Crystal record: VReO3F2 (Cmcm)

The starting structure is that of CuWO3F2 (P21/m), with Cu replaced by V, and W replaced by Re.

Method
VASP relaxed the atoms and the lattice in PBE+U, with PBE PAW potentials (O, F, V_pv, Re), a 520 eV cutoff, Gaussian smearing of 0.05 eV, U = 3.25 eV on V d and 7×2×7 k-points along the computed cell's own vectors. r2SCAN was run once at that geometry, with no U, from the same starting spins. The spins are collinear and spin–orbit coupling is left out, so no moment has an orbital part. An atom's moment is the part within a sphere round it, so the atoms' moments needn't add up to the cell's. In a test, such moments on V to Ni lay typically 0.2 to 0.4 μB from measured ordered moments. In a test, a search of spin orders like the one below ended with antiparallel spins for three in four known antiferromagnets, and with parallel ones for seven in eight ferromagnets.

Computing times, on virtual CPUs of a shared Intel Xeon server
Method | k-points | Work | Runs | Total CPU time
PBE+U (VASP) | 7×2×7 | 1 cell of 14 atoms, relaxed | 9 | 32 h
r2SCAN (VASP) | 7×2×7 | 1 cell of 14 atoms, fixed geometry | 1 | 3.6 h
A total includes any relaxation, mostly from another method's geometry, and further runs for band edges, spin states, other properties or references, whose cells and meshes can differ.

In a metal, r2SCAN tends to overstate moments. The PBE+U formation energy is against the pure elements, each relaxed by the same method but with no U on V. It includes the fitted corrections of Wang et al. (2021) that the Materials Project uses: −0.687 eV for each O, −0.462 eV for each F and −1.700 eV for each V. In a test on known compounds, such values lay typically 0.05 eV per atom from measured enthalpies, and over 0.18 in one case of ten. It doesn't show whether the crystal is stable against other compounds.

Structure
The crystal is orthorhombic, Cmcm (No. 63), with a = 3.613 Å, b = 10.294 Å, c = 10.121 Å. These and the sites are of the conventional cell, and the computed one has 14 atoms.

Element | Site | Position | Spin moment in PBE+U (μB) | Spin moment in r2SCAN (μB)
O | 8f | 0, 0.3416, 0.1155 | −0.11 | −0.04
O | 4c | 0, 0.6751, 1/4 | 0.03 | 0.04
F | 8f | 0, 0.0709, 0.1020 | 0.00 | 0.00
V | 4b | 0, 1/2, 0 | 2.52 | 2.37
Re | 4c | 0, 0.2303, 1/4 | −0.43 | 0.56

Results
Property | Method and value
Net spin moment of the 14-atom cell | PBE+U gives 4.08 μB, r2SCAN gives 6.26 μB
Formation energy | PBE+U gives −2.367 eV/atom
Volume | PBE+U gives 13.44 Å³ per atom

In PBE+U the state given has antiparallel spins that don't cancel, and no gap or one of under 0.1 eV. Its spins started with sizes of 3 μB on V and 1 μB on Re. The crystal was first relaxed from a start with parallel spins, and two other patterns of signs were then tried at that geometry. The first state is the one given. The nearest other had antiparallel spins that cancel, and lay 9 meV per atom of Re or V above it. So small a difference leaves the true order open. The relaxation kept the symmetry of the atoms and their starting spins. Any distortions of under 0.02 Å were then averaged out. The crystal started in the space group P21/m and ended in Cmcm. r2SCAN reached another spin state than PBE+U did.